Relaxed structures: Sn2SbBr

Films of Sn2SbBr with (11-20) faces were cut to different thicknesses. Each has the bulk's composition, and bare surfaces. The in-plane lattice was held at the bulk's, and all atoms relaxed.

The (11-20) surface of Sn2SbBr (P-6m2), 4.3 Å film, relaxed in PBEsol (VASP):
8
Lattice="7.8407 0 0 0 7.3747 0 0 0 15.1296" pbc="T T F"
Sb 0 3.66 6.439
Br 3.92 1.45 6.649
Sn 1.802 6.049 6.74
Sn 6.039 6.049 6.74
Sn 1.802 2.362 8.389
Sn 6.039 2.362 8.389
Br 3.92 5.137 8.481
Sb 0 7.347 8.691

The (11-20) surface of Sn2SbBr (P-6m2), 4.3 Å film, relaxed in r2SCAN (VASP):
8
Lattice="7.9218 0 0 0 7.5004 0 0 0 15.1296" pbc="T T F"
Sb 0 3.679 6.468
Br 3.961 1.622 6.651
Sn 1.8 6.1 6.702
Sn 6.121 6.1 6.702
Sn 1.8 2.35 8.428
Sn 6.121 2.35 8.428
Br 3.961 5.372 8.479
Sb 0 7.429 8.661

The (11-20) surface of Sn2SbBr (P-6m2), 6.4 Å film, relaxed in PBEsol (VASP):
12
Lattice="7.8407 0 0 0 7.3747 0 0 0 17.2593" pbc="T T F"
Sb 0 3.646 6.366
Br 3.92 1.447 6.815
Sn 1.687 5.941 6.82
Sn 6.154 5.941 6.82
Sb 0 0.192 8.63
Sn 1.856 2.641 8.63
Sn 5.985 2.641 8.63
Br 3.92 4.823 8.63
Br 3.92 1.447 10.444
Sn 1.687 5.941 10.439
Sn 6.154 5.941 10.439
Sb 0 3.646 10.893

The (11-20) surface of Sn2SbBr (P-6m2), 8.5 Å film, relaxed in PBEsol (VASP):
16
Lattice="7.8407 0 0 0 7.3747 0 0 0 19.3889" pbc="T T F"
Sb 0 3.666 6.386
Sn 1.811 6.04 6.655
Sn 6.029 6.04 6.655
Br 3.92 1.197 6.762
Br 3.92 5.072 8.395
Sn 1.769 2.504 8.465
Sn 6.072 2.504 8.465
Sb 0 0.018 8.596
Sb 0 3.705 10.793
Sn 1.769 6.192 10.924
Sn 6.072 6.192 10.924
Br 3.92 1.385 10.994
Br 3.92 4.884 12.627
Sn 1.811 2.352 12.734
Sn 6.029 2.352 12.734
Sb 0 7.353 13.003
